Relaxed structures: SiGe

In SiGe, one Si atom in 16 was replaced by Mn, Ga or Sb. All runs used one cell of 32 atoms, in which the atoms and the lattice relaxed.

Mn substituting for Si in SiGe (F-43m), 1 in 16, spin-polarized, relaxed in r2SCAN (VASP):
{"group": "I-43m", "cell": {"a": 11.114}, "sites": [["Ge", "8c", 0.1283, 0.1283, 0.1283], ["Ge", "24g", 0.1242, 0.1242, 0.6254], ["Mn", "2a", 0, 0, 0], ["Si", "6b", 0, 0, 0.5], ["Si", "24g", 0.0005, 0.2507, 0.2507]]}

Mn substituting for Si in SiGe (F-43m), 1 in 16, spin-polarized, relaxed in PBE (GPAW):
{"group": "I-43m", "cell": {"a": 11.238}, "sites": [["Ge", "8c", 0.126, 0.126, 0.126], ["Ge", "24g", 0.1244, 0.1244, 0.6255], ["Mn", "2a", 0, 0, 0], ["Si", "6b", 0, 0, 0.5], ["Si", "24g", 0.0005, 0.2504, 0.2504]]}

Ga substituting for Si in SiGe (F-43m), 1 in 16, relaxed in r2SCAN (VASP):
{"group": "I-43m", "cell": {"a": 11.101}, "sites": [["Ga", "2a", 0, 0, 0], ["Ge", "8c", 0.1262, 0.1262, 0.1262], ["Ge", "24g", 0.1243, 0.1243, 0.6255], ["Si", "6b", 0, 0, 0.5], ["Si", "24g", 0.0013, 0.2504, 0.2504]]}

Ga substituting for Si in SiGe (F-43m), 1 in 16, relaxed in PBE (GPAW):
{"group": "I-43m", "cell": {"a": 11.243}, "sites": [["Ga", "2a", 0, 0, 0], ["Ge", "8c", 0.1265, 0.1265, 0.1265], ["Ge", "24g", 0.1242, 0.1242, 0.6256], ["Si", "6b", 0, 0, 0.5], ["Si", "24g", 0.0014, 0.2505, 0.2505]]}

Sb substituting for Si in SiGe (F-43m), 1 in 16, relaxed in r2SCAN (VASP):
{"group": "I-43m", "cell": {"a": 11.147}, "sites": [["Ge", "8c", 0.1362, 0.1362, 0.1362], ["Ge", "24g", 0.1239, 0.1239, 0.6248], ["Sb", "2a", 0, 0, 0], ["Si", "6b", 0, 0, 0.5], ["Si", "24g", 0.0013, 0.2527, 0.7473]]}

Sb substituting for Si in SiGe (F-43m), 1 in 16, relaxed in PBE (GPAW):
{"group": "I-43m", "cell": {"a": 11.297}, "sites": [["Ge", "8c", 0.136, 0.136, 0.136], ["Ge", "24g", 0.1238, 0.1238, 0.6247], ["Sb", "2a", 0, 0, 0], ["Si", "6b", 0, 0, 0.5], ["Si", "24g", 0.0013, 0.2527, 0.7473]]}

Sb substituting for Si in SiGe (F-43m), 1 in 16, relaxed in LDA (VASP):
{"group": "I-43m", "cell": {"a": 11.111}, "sites": [["Ge", "8c", 0.1362, 0.1362, 0.1362], ["Ge", "24g", 0.1239, 0.1239, 0.6247], ["Sb", "2a", 0, 0, 0], ["Si", "6b", 0, 0, 0.5], ["Si", "24g", 0.0015, 0.2527, 0.7473]]}
